HfPdSi2 (Pmma)

This crystal was modelled from TiPtSi2 (Pmc21; itself made from TiSi by substitution) by replacing Ti by Hf, then replacing Pt by Ni, then replacing Ni by Pd.

How was it computed?
We optimised the atoms and lattice with plane-wave PBE in VASP, keeping the symmetry. For comparison we relaxed it with the machine-learned potential SevenNet-l3i5.

Computing times, on virtual CPUs of a shared server
Method | k-points | Work | Runs | Total CPU time
PBE (VASP) | 11×9×6 | 6 cells of 8 atoms, relaxed | 36 | 2.8 h
r2SCAN (VASP) | 11×9×6 | 6 cells of 8 atoms, fixed geometry | 6 | 2.2 h
SevenNet-l3i5 | n/a | 6 cells of 8 atoms, relaxed, some with phonons and elastic constants | 138 | 3.4 min
This crystal was computed as one of a series. A total includes any relaxation, mostly from another method's geometry, and further runs for band edges, spin states, other properties or references, whose cells and meshes can differ.

The density of states is a broadened average over interpolated bands, and can be 20% or more from the value at the Fermi level itself.

Where are the atoms?
The crystal is orthorhombic (Pmma). Its primitive cell in fractional coordinates:
a, b, c = 3.677, 4.798, 7.402 Å; α, β, γ = 90°, 90°, 90°
Si 0 0.6557 0.5
Si 0.5 0.0545 0.5
Si 0.5 0.9455 0
Si 0 0.3443 0
Hf 0.5 0.5 0.25
Hf 0.5 0.5 0.75
Pd 0 0 0.75
Pd 0 0 0.25

What does the calculation predict?
Method | Formation energy (eV/atom) | Volume per atom (Å³) | Bulk modulus (GPa) | Density of states at E_F (states/eV per atom)
PBE | −0.520 | 16.32 | n/a | 0.48
SevenNet-l3i5 | −0.516 | 16.55 | 119 | n/a

It has no band gap in PBE, and the states at the Fermi level are mainly Hf d and Pd d.

What is known of its stability?
At 0 K, SevenNet-l3i5 finds it unstable, with imaginary vibration in a supercell of 32 atoms (down to 53i cm⁻¹).